Crystal record: MgZnBi4O12 (Pm)

MgZnBi4O12 was derived from MgBi2O6 (Pmn21) by replacing 50% of the Mg by Zn in an ordered pattern.

Method
PBEsol: plane-wave DFT (our DFT code), gave the structure
HSE03: hybrid DFT (VASP), at the PBEsol geometry
MACE-MPA-0: machine-learned potential, relaxed for itself

Computing times, on virtual CPUs of a shared Intel Xeon (Granite Rapids) server
Method | k-points | One run
PBEsol (our DFT code) | 3×4×4 | 2.3 min on 1 CPU
r2SCAN (our DFT code) | 3×4×4 | 2.5 min on 1 CPU
HSE03 (VASP) | 2×2×2 | not given
MACE-MPA-0 | n/a | under 1 s on 1 CPU
One run is the wall time to compute the 18-atom cell from scratch, at fixed geometry with those k-points, plus any analysis of its bands, orbitals and charges, which differs between methods.

Spin-orbit coupling is left out of the properties listed below, though the crystal holds Bi.

Properties
Property | Method and value
Band gap (eV) | PBEsol gives 0.17, HSE03 gives 0.74
Formation energy (eV/atom) | PBEsol gives −1.033, MACE-MPA-0 gives −1.159
Volume per atom (Å³) | PBEsol gives 13.35, MACE-MPA-0 gives 14.07
Bulk modulus (GPa) | PBEsol gives 91, MACE-MPA-0 gives 81
Shear modulus (GPa) | PBEsol gives 49, MACE-MPA-0 gives 46

The PBEsol gap is so narrow that the bands may be crossed or inverted.

Stability
At 0 K, PBEsol finds no imaginary vibration at the zone centre.

Structure
The crystal is monoclinic (Pm). Its primitive cell in fractional coordinates:
a, b, c = 7.854, 5.724, 5.344 Å; α, β, γ = 90.17°, 90°, 90°
O 0.678 0.0791 0.6646
O 0.8204 0.9203 0.1632
O 0.3309 0.521 0.7874
O 0.1669 0.4816 0.2833
O 0.8331 0.4816 0.2833
O 0.6691 0.521 0.7874
O 0.1796 0.9203 0.1632
O 0.322 0.0791 0.6646
O 0.5 0.2094 0.1775
O 0 0.7918 0.6707
O 0.5 0.6727 0.3806
O 0 0.3254 0.8833
Zn 0.5 0.3264 0.5396
Mg 0 0.6732 0.0353
Bi 0.2519 0.7589 0.5079
Bi 0.2485 0.2395 0.0102
Bi 0.7515 0.2395 0.0102
Bi 0.7481 0.7589 0.5079